Magnetic moments of RbLi7Mn2O6 (C2/m)

The starting structure is that of RbNa7Co2O6 (C2/m), with Co replaced by Mn, and Na replaced by Li.

Method
VASP relaxed the atoms and the lattice in PBE+U, with PBE PAW potentials (Li_sv, O, Mn_pv, Rb_sv), a 520 eV cutoff, Gaussian smearing of 0.05 eV, U = 3.9 eV on Mn d and 7×7×2 k-points along the computed cell's own vectors. r2SCAN was run once at that geometry, with no U, from the same starting spins. The spins are collinear and spin–orbit coupling is left out, so no moment has an orbital part. An atom's moment is the part within a sphere round it, so the atoms' moments needn't add up to the cell's. In a test, such moments on V to Ni lay typically 0.2 to 0.4 μB from measured ordered moments. In a test, a search of spin orders like the one below ended with antiparallel spins for three in four known antiferromagnets, and with parallel ones for seven in eight ferromagnets.

Computing times, on virtual CPUs of a shared server
Method | k-points | Work | Runs | Total CPU time
PBE+U (VASP) | 7×7×2 | 1 cell of 16 atoms, relaxed | 6 | 60 min
r2SCAN (VASP) | 7×7×2 | 1 cell of 16 atoms, fixed geometry | 1 | 39 min
A total includes any relaxation, mostly from another method's geometry, and further runs for band edges, spin states, other properties or references, whose cells and meshes can differ.

A machine-learned potential finds that the relaxed structure, once disturbed, distorts and gains about 10 meV per atom or more. The atoms moved far, or the cell changed much in shape, as it relaxed. So its bonds may not be those of the starting structure. The PBE+U formation energy is against the pure elements, each relaxed by the same method but with no U on Mn. It includes the fitted corrections of Wang et al. (2021) that the Materials Project uses: −0.687 eV for each O and −1.668 eV for each Mn. In a test on known compounds, such values lay typically 0.05 eV per atom from measured enthalpies, and over 0.18 in one case of ten. It doesn't show whether the crystal is stable against other compounds.

Results
Property | Method and value
Net spin moment of the 16-atom cell | PBE+U gives 0.00 μB, r2SCAN gives 0.00 μB
Formation energy | PBE+U gives −1.921 eV/atom
Volume | PBE+U gives 12.26 Å³ per atom

In PBE+U the state given has antiparallel spins that cancel, and a gap at the computed k-points. Its spins started with sizes of 5 μB on Mn. The crystal was first relaxed from a start with parallel spins, and one other pattern of signs was then tried at that geometry. That lay 2 meV per atom of Mn below the first state, so it was relaxed in its turn and is the one given. The first had parallel spins, with a net moment of 10.00 μB for this cell. So small a difference leaves the true order open. The relaxation kept the symmetry of the atoms and their starting spins. Any distortions of under 0.02 Å were then averaged out.

Structure
The crystal is monoclinic (C2/m). Its 16-atom cell in fractional coordinates:
a, b, c = 5.546, 5.546, 10.445 Å; α, β, γ = 85.76°, 85.76°, 37.75°
Li 0.193 0.193 0.2443
Li 0.2654 0.2654 0.5897
Li 0.7481 0.7481 0.0832
Li 0.7346 0.7346 0.4103
Li 0.807 0.807 0.7557
Li 0.2519 0.2519 0.9168
Li 0.5 0.5 0
O 0.3762 0.3762 0.7486
O 0.337 0.337 0.0862
O 0.663 0.663 0.9138
O 0.3116 0.3116 0.3946
O 0.6238 0.6238 0.2514
O 0.6884 0.6884 0.6054
Mn 0.4381 0.4381 0.2433
Mn 0.5619 0.5619 0.7567
Rb 0 0 0.5

Spin moments in μB, in the same order of atoms:
PBE+U: 0.00 0.00 0.00 0.00 0.00 0.00 0.00 −0.04 0.05 −0.05 0.05 0.04 −0.05 4.45 −4.45 0.00
r2SCAN: 0.00 0.00 0.00 0.00 0.00 0.00 0.00 −0.07 0.08 −0.08 0.09 0.07 −0.09 4.30 −4.30 0.00